Relaxed structures: BaTiO3

Biaxial strain was applied to BaTiO3 in the (001) plane. Positive strain is tensile. The atoms and the rest of the lattice relaxed, so that the only stress is the imposed one.

BaTiO3 (Amm2), -2.4% biaxial strain in the (001) plane, relaxed in PBEsol (VASP):
{"group": "Amm2", "cell": {"a": 3.866, "b": 5.547, "c": 5.788}, "sites": [["Ba", "2a", 0, 0, 0.0033], ["O", "2a", 0, 0, 0.4854], ["O", "4e", 0.5, 0.246, 0.737], ["Ti", "2b", 0.5, 0, 0.5172]]}

BaTiO3 (Amm2), -1.2% biaxial strain in the (001) plane, relaxed in PBEsol (VASP):
{"group": "Amm2", "cell": {"a": 3.914, "b": 5.616, "c": 5.744}, "sites": [["Ba", "2a", 0, 0, 0.0032], ["O", "2a", 0, 0, 0.487], ["O", "4e", 0.5, 0.2455, 0.7363], ["Ti", "2b", 0.5, 0, 0.5171]]}

BaTiO3 (Amm2), +1.2% biaxial strain in the (001) plane, relaxed in PBEsol (VASP):
{"group": "Amm2", "cell": {"a": 4.009, "b": 5.752, "c": 5.674}, "sites": [["Ba", "2a", 0, 0, 0.0037], ["O", "2a", 0, 0, 0.4888], ["O", "4e", 0.5, 0.2438, 0.7345], ["Ti", "2b", 0.5, 0, 0.5183]]}

BaTiO3 (Amm2), +2.4% biaxial strain in the (001) plane, relaxed in PBEsol (VASP):
{"group": "Amm2", "cell": {"a": 4.056, "b": 5.82, "c": 5.646}, "sites": [["Ba", "2a", 0, 0, 0.0041], ["O", "2a", 0, 0, 0.4893], ["O", "4e", 0.5, 0.2425, 0.7335], ["Ti", "2b", 0.5, 0, 0.5194]]}

BaTiO3 (Amm2), +2.4% biaxial strain in the (001) plane, other dimensions held, relaxed in PBEsol (VASP):
{"group": "Amm2", "cell": {"a": 4.056, "b": 5.82, "c": 5.706}, "sites": [["Ba", "2a", 0, 0, 0.0054], ["O", "2a", 0, 0, 0.4884], ["O", "4e", 0.5, 0.2418, 0.7324], ["Ti", "2b", 0.5, 0, 0.5214]]}
